Relaxed structures: Ti2C

Films of Ti2C with (11-20) faces were cut to different thicknesses. Each has the bulk's composition, and bare surfaces. The in-plane lattice was held at the bulk's, and all atoms relaxed.

Ti2C (R-3m), relaxed in PBE (GPAW):
{"group": "R-3m", "cell": {"a": 3.084, "c": 14.461}, "sites": [["C", "3b", 0, 0, 0.5], ["Ti", "6c", 0, 0, 0.2456]]}

The (11-20) surface of Ti2C (R-3m), 4.6 Å film, relaxed in PBE (GPAW):
9
Lattice="5.1386 -0.0014 0 -1.8493 5.011 0 0 0 16.0841" pbc="T T F"
C 2.569 -0.001 6.534
Ti 0.979 1.239 6.563
Ti 2.31 3.77 6.563
Ti 3.395 1.199 8.042
C 1.645 2.505 8.042
Ti -0.106 3.81 8.042
C 2.569 -0.001 9.55
Ti 0.979 1.239 9.521
Ti 2.31 3.77 9.521

The (11-20) surface of Ti2C (R-3m), 6.2 Å film, relaxed in PBE (GPAW):
12
Lattice="5.1386 -0.0014 0 -1.8493 5.011 0 0 0 17.6261" pbc="T T F"
C 2.569 -0.001 6.518
Ti 0.956 1.193 6.569
Ti 2.333 3.816 6.569
C 1.645 2.505 7.998
Ti 3.346 1.205 8.066
Ti -0.057 3.804 8.066
C 2.569 -0.001 9.628
Ti 0.867 1.299 9.56
Ti 2.422 3.711 9.56
Ti 3.258 1.311 11.057
C 1.645 2.505 11.108
Ti 0.031 3.699 11.057

The (11-20) surface of Ti2C (R-3m), 7.7 Å film, relaxed in PBE (GPAW):
15
Lattice="5.1386 -0.0014 0 -1.8493 5.011 0 0 0 19.1681" pbc="T T F"
C 2.569 -0.001 6.516
Ti 0.959 1.211 6.557
Ti 2.33 3.799 6.557
Ti 3.358 1.215 8.043
C 1.645 2.505 8.01
Ti -0.069 3.795 8.043
C 2.569 -0.001 9.584
Ti 0.9 1.297 9.584
Ti 2.389 3.713 9.584
Ti 3.358 1.215 11.125
Ti -0.069 3.795 11.125
C 1.645 2.505 11.158
Ti 0.959 1.211 12.611
Ti 2.33 3.799 12.611
C 2.569 -0.001 12.652
